Monoclinic W2NiIr3Co2 from first principles

This crystal was derived from MoIr2Co (Amm2) by replacing Mo by W, then relaxing it anew from a structure of space group Ama2, then replacing 25% of the Ir by Ni in an ordered pattern.

How was it computed?
Structure relaxed by PBEsol in our DFT code. Relaxed separately: the hybrid HSE06 (our DFT code) and the machine-learned potential MACE-MPA-0.

Computing times, on virtual CPUs of a shared AMD EPYC server
Method | k-points | One run
PBEsol (our DFT code) | 8×7×7 | 91 s on 1 CPU
v2-sregTM (VASP) | 8×7×7 | not given
r2SCAN (our DFT code) | 8×7×7 | 68 s on 1 CPU
HSE06 (our DFT code) | 7×6×6 | 2.3 min on 4 CPUs
MACE-MPA-0 | n/a | under 1 s on 1 CPU
One run is the wall time to compute the 8-atom cell from scratch, at fixed geometry with those k-points, plus any analysis of its bands, orbitals and charges, which differs between methods.

The properties listed below are for a state with no moment on Co or Ni. HSE06 tends to make a metal's bands too wide and its moments too large, so a GGA is often nearer to measurement. The density of states is a broadened average over interpolated bands, and can be 20% or more from the value at the Fermi level itself.

Where are the atoms?
Monoclinic, Pm (No. 6), with a = 5.276 Å, b = 4.250 Å, c = 5.302 Å, β = 119.2°
Co 1a (0.158, 0, 0.838), 1b (0.835, 1/2, 0.675)
W 1a (0.680, 0, 0.838), 1b (0.334, 1/2, 0.166)
Ni 1a (0.669, 0, 0.350)
Ir 1b (0.326, 1/2, 0.678), 1a (0.169, 0, 0.347), 1b (0.829, 1/2, 0.182)

What does the calculation predict?
Property | PBEsol | HSE06 | MACE-MPA-0
Formation energy (eV/atom) | −0.215 | 0.013 | −0.196
Volume per atom (Å³) | 12.98 | 12.95 | 13.37
Bulk modulus (GPa) | n/a | n/a | 332
Density of states within 0.4 eV of E_F (states/eV per atom) | 0.77 | 0.45 | n/a
Shear modulus (GPa) | n/a | n/a | 157
Debye temperature from elasticity (K) | n/a | n/a | 421

It has no band gap in PBEsol, and the states at the Fermi level are mainly Co d and Ir d. It has none in HSE06 either.

What is known of its stability?
At 0 K, r2SCAN in our DFT code finds no imaginary vibration at the zone centre. Its PBEsol energy of mixing from WIr2Co and WNi2Co in the Ama2 structure is +11 meV/atom.